Relaxed structures: Si4Ge3C

One point defect at a time was put into Si4Ge3C: C vacancy; Ge-on-C antisite; C-on-Si antisite. The perfect cell has 64 atoms. Its lattice was held, and the atoms relaxed.

A neutral C vacancy in Si4Ge3C (P-43m), 64-atom cell, relaxed in PBEsol:
{"group": "P-43m", "cell": {"a": 10.468}, "sites": [["C", "1b", 0.5, 0.5, 0.5], ["C", "3c", 0, 0.5, 0.5], ["C", "3d", 0, 0, 0.5], ["Ge", "12i", 0.006, 0.2471, 0.2471], ["Ge", "12i", 0.2492, 0.2492, 0.5004], ["Si", "4e", 0.0976, 0.0976, 0.0976], ["Si", "4e", 0.389, 0.389, 0.611], ["Si", "12i", 0.1094, 0.1094, 0.6131], ["Si", "12i", 0.1099, 0.3896, 0.3896]]}

A neutral Ge-on-C antisite in Si4Ge3C (P-43m), 64-atom cell, relaxed in PBEsol:
{"group": "P-43m", "cell": {"a": 10.468}, "sites": [["C", "1b", 0.5, 0.5, 0.5], ["C", "3c", 0, 0.5, 0.5], ["C", "3d", 0, 0, 0.5], ["Ge", "1a", 0, 0, 0], ["Ge", "12i", 0.0016, 0.2567, 0.7433], ["Ge", "12i", 0.2497, 0.2497, 0.4994], ["Si", "4e", 0.1325, 0.1325, 0.1325], ["Si", "4e", 0.3888, 0.3888, 0.6112], ["Si", "12i", 0.1101, 0.392, 0.392], ["Si", "12i", 0.1105, 0.1105, 0.6106]]}

A neutral C-on-Si antisite in Si4Ge3C (P-43m), 64-atom cell, relaxed in PBEsol:
{"group": "R3m", "cell": {"a": 14.804, "c": 18.131}, "sites": [["C", "3a", 0, 0, 0.2501], ["C", "3a", 0, 0, 0.639], ["C", "3a", 0, 0, 0.73], ["C", "9b", 0.0002, 0.5001, 0.2503], ["C", "9b", 0.167, 0.3341, 0.0845], ["Ge", "9b", 0.0822, 0.1644, 0.9128], ["Ge", "9b", 0.0829, 0.1658, 0.4175], ["Ge", "9b", 0.1478, 0.0739, 0.5914], ["Ge", "9b", 0.1662, 0.0831, 0.0827], ["Ge", "18c", 0.0004, 0.2513, 0.7506], ["Ge", "18c", 0.0026, 0.2519, 0.2502], ["Si", "3a", 0, 0, 0.1391], ["Si", "9b", 0.0002, 0.5001, 0.1394], ["Si", "9b", 0.0005, 0.5003, 0.6384], ["Si", "9b", 0.0724, 0.1449, 0.7805], ["Si", "9b", 0.0737, 0.1474, 0.2878], ["Si", "9b", 0.1827, 0.0914, 0.4582], ["Si", "9b", 0.1852, 0.0926, 0.9527], ["Si", "18c", 0.0193, 0.256, 0.6209], ["Si", "18c", 0.0196, 0.2591, 0.1206]]}
